Relaxed structures: YAlO3

In YAlO3, one Y atom in 8 was replaced by Cd or Pb. All runs used one cell of 40 atoms, in which the atoms and the lattice relaxed.

Cd substituting for Y in YAlO3 (Pnma), 1 in 8, spin-polarized, relaxed in r2SCAN:
40
Lattice="-5.3156 0 -5.1818 5.3222 0 -5.1886 0.0033 -7.3801 -5.1852" pbc="T T T"
O -1.102 -7.058 -14.044
Al 2.633 -7.366 -12.968
Cd 0.223 -5.535 -12.993
Al -2.652 -7.365 -12.948
O -0.107 -5.535 -10.771
Al -5.292 -7.362 -10.358
Al 0.01 -3.687 -10.384
Y -2.381 -5.535 -10.294
Y 2.939 -5.535 -10.331
O 0.109 -1.841 -9.933
O -3.716 -7.115 -9.34
O 1.57 -7.054 -9.301
O -3.716 -3.955 -9.34
O 1.57 -4.016 -9.301
O 4.214 -4.012 -8.863
O -1.093 -7.064 -8.847
O -1.093 -4.006 -8.847
O 2.785 -1.86 -8.204
O -2.534 -1.83 -8.201
Y 0.275 -5.535 -7.848
Al -2.689 -3.704 -7.78
Al 2.664 -3.706 -7.766
Y -0.276 -1.852 -7.712
O -2.776 -5.535 -7.365
O 2.521 -5.535 -7.333
O 1.102 -3.366 -6.714
O -4.185 -3.309 -6.68
O 1.134 -0.382 -6.683
O -1.549 -3.377 -6.255
O 3.771 -3.362 -6.262
O -1.548 -0.328 -6.258
O 3.77 -0.313 -6.258
O -0.106 -5.535 -5.634
Al 0.024 -3.708 -5.177
Y 2.387 -1.851 -5.246
Y -2.932 -1.839 -5.243
Al 0.006 -0.003 -5.198
O 0.106 -1.849 -4.747
Y -0.279 -1.838 -2.527
O 1.099 -0.324 -1.529

Cd substituting for Y in YAlO3 (Pnma), 1 in 8, spin-polarized, relaxed in PBEsol:
40
Lattice="-5.3148 0 -5.1651 5.3229 0 -5.1735 0.0041 -7.3703 -5.1693" pbc="T T T"
O -1.091 -7.039 -13.993
Cd 0.226 -5.528 -12.95
Al -2.645 -7.356 -12.912
Al 2.629 -7.359 -12.929
O -0.116 -5.528 -10.749
Al 0.013 -3.682 -10.352
Al -5.292 -7.352 -10.321
Y -2.365 -5.528 -10.254
Y 2.96 -5.528 -10.29
O 0.117 -1.84 -9.885
O -3.699 -7.103 -9.328
O 1.58 -7.032 -9.281
O -3.699 -3.953 -9.328
O 1.58 -4.023 -9.281
O -1.084 -7.043 -8.811
O -1.084 -4.012 -8.811
O 4.224 -4.017 -8.828
O 2.792 -1.855 -8.195
O -2.527 -1.83 -8.19
Y 0.294 -5.528 -7.832
Al -2.693 -3.697 -7.755
Al 2.67 -3.699 -7.747
Y -0.291 -1.853 -7.682
O -2.794 -5.528 -7.327
O 2.517 -5.528 -7.294
O 1.096 -3.353 -6.703
O -4.19 -3.281 -6.661
O 1.129 -0.404 -6.666
O -1.556 -3.365 -6.229
O 3.766 -3.345 -6.236
O -1.552 -0.34 -6.232
O 3.763 -0.321 -6.233
O -0.113 -5.528 -5.636
Al 0.022 -3.703 -5.156
Y -2.946 -1.835 -5.232
Y 2.373 -1.85 -5.237
Al 0.008 -0.003 -5.183
O 0.113 -1.845 -4.716
Y -0.295 -1.832 -2.513
O 1.092 -0.332 -1.534

Pb substituting for Y in YAlO3 (Pnma), 1 in 8, spin-polarized, relaxed in r2SCAN:
40
Lattice="-5.3268 0 -5.1965 5.3312 0 -5.201 0.0022 -7.4069 -5.1988" pbc="T T T"
O -1.125 -7.11 -14.102
Pb 0.205 -5.555 -13.021
O -0.106 -5.555 -10.764
Y 2.937 -5.555 -10.353
Al 0.006 -3.679 -10.387
Y -2.393 -5.555 -10.318
O 0.115 -1.847 -9.955
O -3.727 -7.135 -9.364
O -3.727 -3.976 -9.364
O 1.568 -7.078 -9.32
O 1.568 -4.033 -9.32
O -1.095 -7.088 -8.868
O -1.095 -4.022 -8.868
O 4.202 -4 -8.906
O 2.788 -1.861 -8.231
O -2.54 -1.842 -8.229
Y 0.278 -5.555 -7.869
Al -2.674 -3.692 -7.801
Al 2.652 -3.701 -7.789
Al 2.655 -0.012 -7.803
Y -0.278 -1.856 -7.732
O -2.761 -5.555 -7.381
O 2.542 -5.555 -7.355
O 1.102 -3.375 -6.734
O -4.197 -3.328 -6.693
O 1.132 -0.376 -6.695
O -1.553 -3.377 -6.277
O 3.781 -3.379 -6.282
O -1.548 -0.324 -6.279
O 3.776 -0.327 -6.28
O -0.116 -5.555 -5.647
Y 2.397 -1.856 -5.257
Y -2.932 -1.847 -5.255
Al 0.016 -7.404 -5.213
Al 0.016 -3.707 -5.213
Al 0.004 -0.025 -5.188
O 0.113 -1.856 -4.757
Al 2.65 -0.002 -2.59
Y -0.28 -1.847 -2.533
O 1.1 -0.328 -1.535

Pb substituting for Y in YAlO3 (Pnma), 1 in 8, spin-polarized, relaxed in PBEsol:
40
Lattice="-5.3303 0 -5.1806 5.3347 0 -5.1851 0.0022 -7.394 -5.1828" pbc="T T T"
O -1.124 -7.093 -14.057
Pb 0.219 -5.545 -12.986
O -0.115 -5.545 -10.733
Al 0.006 -3.672 -10.354
Y -2.378 -5.545 -10.281
Y 2.953 -5.545 -10.314
O 0.125 -1.843 -9.909
O -3.72 -7.112 -9.346
O 1.576 -7.053 -9.299
O -3.72 -3.979 -9.346
O 1.576 -4.038 -9.299
O 4.206 -3.998 -8.876
O -1.088 -7.067 -8.832
O -1.088 -4.024 -8.832
O 2.796 -1.857 -8.221
O -2.536 -1.84 -8.219
Y 0.293 -5.545 -7.852
Al -2.676 -3.685 -7.777
Al 2.653 -3.694 -7.765
Al 2.656 -0.012 -7.779
Y -0.294 -1.854 -7.703
O -2.763 -5.545 -7.342
O 2.54 -5.545 -7.317
O 1.095 -3.359 -6.722
O -4.207 -3.309 -6.68
O 1.125 -0.388 -6.682
O -1.562 -3.357 -6.251
O 3.778 -3.362 -6.256
O -1.554 -0.335 -6.254
O 3.771 -0.34 -6.253
O -0.126 -5.545 -5.646
Al 0.016 -7.39 -5.198
Al 0.016 -3.701 -5.198
Y 2.384 -1.854 -5.246
Y -2.948 -1.843 -5.244
Al 0.004 -0.025 -5.171
O 0.123 -1.854 -4.726
Al 2.651 -0.003 -2.582
Y -0.296 -1.842 -2.52
O 1.093 -0.338 -1.539
